Crystal record: BaLaCu2Zn2 (P-3m1)

BaLaCu2Zn2 was modelled from BaLaAu2Zn2 (P-3m1) by replacing Au by Cu.

Method
Our DFT code relaxed the cell in r2SCAN, with our DFT code's soft PAW datasets, plane waves to 500 eV, Gaussian smearing of 0.1 eV. A copy was also relaxed with the hybrid HSE06 (our DFT code).

Computing times, on virtual CPUs of a shared AMD EPYC server
Method | k-points | One run
r2SCAN (our DFT code) | 9×9×5 | 48 s on 1 CPU
r2SCAN+SOC (our DFT code) | 9×9×5 | 96 s on 1 CPU
HSE06 (our DFT code) | 7×7×4 | 51 s on 4 CPUs
One run is the wall time to compute the 6-atom cell from scratch, at fixed geometry with those k-points, plus any analysis of its bands, orbitals and charges, which differs between methods.

The plasma energy is the unscreened one, from the bands' slopes on the Fermi surface, which was sampled on a fine grid of its own, and not on the k-mesh. It is not the plasmon's energy, which is shifted by transitions between bands. Among metals that have been measured, Drude fits to optical data mostly come within 10% of such values for simple and noble metals. They are up to about 40% lower for transition metals and their compounds, and lower still for strongly correlated ones. The mean over directions is a root mean square, and can be far from the value in any one direction: here the values in the basal plane and along c differ by a factor of up to 1.6. The resistivity is only the part that phonons cause in a perfect, ordered crystal, by the Boltzmann equation with harmonic phonons and no thermal expansion. In tests, half of 74 compounds measured 1.1 to 2 times r2SCAN's value, or 1.2 to 2.1 times PBEsol's, in part from their defects. A quarter measured more, carbides often several times as much, and a few about a third less than was computed. The mean over directions is the inverse of the mean conductivity, and is near a polycrystal's value. HSE06 tends to make a metal's bands too wide and its moments too large, so a GGA is often nearer to measurement.

Structure
{"space_group": "P-3m1 (No. 164)", "abc_angstrom": [4.486, 4.486, 8.239], "angles": [90, 90, 120], "sites": [["Zn", "2d", 0.6667, 0.3333, 0.2819], ["Ba", "1a", 0, 0, 0], ["La", "1b", 0, 0, 0.5], ["Cu", "2d", 0.3333, 0.6667, 0.2875]]}

Properties
Formation energy (eV/atom): r2SCAN gives −0.194, HSE06 gives −0.201
Volume per atom (Å³): r2SCAN gives 23.93, HSE06 gives 24.96
Resistivity from phonons at 300 K (mean over directions), in μΩ cm: r2SCAN gives 32.3
Drude plasma energy (mean over directions), in eV: r2SCAN gives 4.31

It has no band gap in r2SCAN. It has none in HSE06 either. Local-orbital BLYP in the program SIESTA disagrees on the formation energy, giving −0.330 eV/atom.

Stability
At 0 K, r2SCAN finds no imaginary vibration in a supercell of 108 atoms, though the machine-learned potential PET-OMAD-S finds a vibration that is very soft or unstable.